Relaxed structures: Cu

Hydrostatic pressure was applied to Cu. The atoms and the lattice relaxed at each pressure.

Cu (Fm-3m), at 2.5 GPa, relaxed in PBEsol (VASP):
{"group": "Fm-3m", "cell": {"a": 3.549}, "sites": [["Cu", "4a", 0, 0, 0]]}

Cu (Fm-3m), at 2.5 GPa, relaxed in PBE+D3(BJ) (GPAW):
{"group": "Fm-3m", "cell": {"a": 3.552}, "sites": [["Cu", "4a", 0, 0, 0]]}

Cu (Fm-3m), at 2.5 GPa, relaxed in rSCAN (GPAW):
{"group": "Fm-3m", "cell": {"a": 3.569}, "sites": [["Cu", "4a", 0, 0, 0]]}

Cu (Fm-3m), at 2.5 GPa, relaxed in LDA (CP2K):
{"group": "Fm-3m", "cell": {"a": 3.525}, "sites": [["Cu", "4a", 0, 0, 0]]}

Cu (Fm-3m), at 5 GPa, relaxed in PBEsol (VASP):
{"group": "Fm-3m", "cell": {"a": 3.533}, "sites": [["Cu", "4a", 0, 0, 0]]}

Cu (Fm-3m), at 5 GPa, relaxed in PBE+D3(BJ) (GPAW):
{"group": "Fm-3m", "cell": {"a": 3.536}, "sites": [["Cu", "4a", 0, 0, 0]]}

Cu (Fm-3m), at 5 GPa, relaxed in rSCAN (GPAW):
{"group": "Fm-3m", "cell": {"a": 3.552}, "sites": [["Cu", "4a", 0, 0, 0]]}

Cu (Fm-3m), at 5 GPa, relaxed in LDA (CP2K):
{"group": "Fm-3m", "cell": {"a": 3.51}, "sites": [["Cu", "4a", 0, 0, 0]]}

Cu (Fm-3m), at 7.5 GPa, relaxed in PBEsol (VASP):
{"group": "Fm-3m", "cell": {"a": 3.518}, "sites": [["Cu", "4a", 0, 0, 0]]}

Cu (Fm-3m), at 7.5 GPa, relaxed in PBE+D3(BJ) (GPAW):
{"group": "Fm-3m", "cell": {"a": 3.521}, "sites": [["Cu", "4a", 0, 0, 0]]}

Cu (Fm-3m), at 7.5 GPa, relaxed in rSCAN (GPAW):
{"group": "Fm-3m", "cell": {"a": 3.536}, "sites": [["Cu", "4a", 0, 0, 0]]}

Cu (Fm-3m), at 7.5 GPa, relaxed in LDA (CP2K):
{"group": "Fm-3m", "cell": {"a": 3.497}, "sites": [["Cu", "4a", 0, 0, 0]]}

Cu (Fm-3m), at 10 GPa, relaxed in PBEsol (VASP):
{"group": "Fm-3m", "cell": {"a": 3.504}, "sites": [["Cu", "4a", 0, 0, 0]]}

Cu (Fm-3m), at 10 GPa, relaxed in PBE+D3(BJ) (GPAW):
{"group": "Fm-3m", "cell": {"a": 3.507}, "sites": [["Cu", "4a", 0, 0, 0]]}

Cu (Fm-3m), at 10 GPa, relaxed in rSCAN (GPAW):
{"group": "Fm-3m", "cell": {"a": 3.522}, "sites": [["Cu", "4a", 0, 0, 0]]}

Cu (Fm-3m), at 10 GPa, relaxed in LDA (CP2K):
{"group": "Fm-3m", "cell": {"a": 3.483}, "sites": [["Cu", "4a", 0, 0, 0]]}
